Relaxed structures: GaAlP2

The Al and Ga atoms of GaAlP2 were arranged in different patterns on the sites that they share. All patterns used one cell of 12 atoms with 6 of these sites, and the atoms and the lattice relaxed.

GaAlP2 (Pm), Pm order with 44% unlike pairs, relaxed in PBEsol (VASP):
{"group": "Pm", "cell": {"a": 6.677, "b": 3.86, "c": 9.445, "beta": 90.04}, "sites": [["Al", "1a", 0.3331, 0, 0.6671], ["Al", "1a", 0.6671, 0, 0.3331], ["Al", "1b", 0.1664, 0.5, 0.3328], ["Ga", "1a", 0.9999, 0, 0.9993], ["Ga", "1b", 0.5001, 0.5, 0.0001], ["Ga", "1b", 0.8331, 0.5, 0.6673], ["P", "1a", 0, 0, 0.2491], ["P", "1a", 0.3335, 0, 0.9172], ["P", "1a", 0.6671, 0, 0.5838], ["P", "1b", 0.1661, 0.5, 0.5836], ["P", "1b", 0.5003, 0.5, 0.25], ["P", "1b", 0.8333, 0.5, 0.9166]]}

GaAlP2 (Pmm2), relaxed in PBEsol (VASP):
{"group": "Pmm2", "cell": {"a": 3.858, "b": 3.861, "c": 5.449}, "sites": [["Al", "1a", 0, 0, 0.9998], ["Ga", "1d", 0.5, 0.5, 0.4998], ["P", "1b", 0, 0.5, 0.2501], ["P", "1c", 0.5, 0, 0.7493]]}

GaAlP2 (Pm), Pm order with 56% unlike pairs, relaxed in PBEsol (VASP):
{"group": "Pm", "cell": {"a": 6.677, "b": 3.86, "c": 9.445, "beta": 90.04}, "sites": [["Al", "1a", 0.3334, 0, 0.6659], ["Al", "1a", 0.6672, 0, 0.3338], ["Al", "1b", 0.5, 0.5, 0], ["Ga", "1a", 0.0005, 0, 0.9996], ["Ga", "1b", 0.1664, 0.5, 0.3324], ["Ga", "1b", 0.8347, 0.5, 0.667], ["P", "1a", 0.0005, 0, 0.2492], ["P", "1a", 0.3333, 0, 0.9162], ["P", "1a", 0.6682, 0, 0.5841], ["P", "1b", 0.1668, 0.5, 0.5822], ["P", "1b", 0.5003, 0.5, 0.2504], ["P", "1b", 0.8343, 0.5, 0.9166]]}
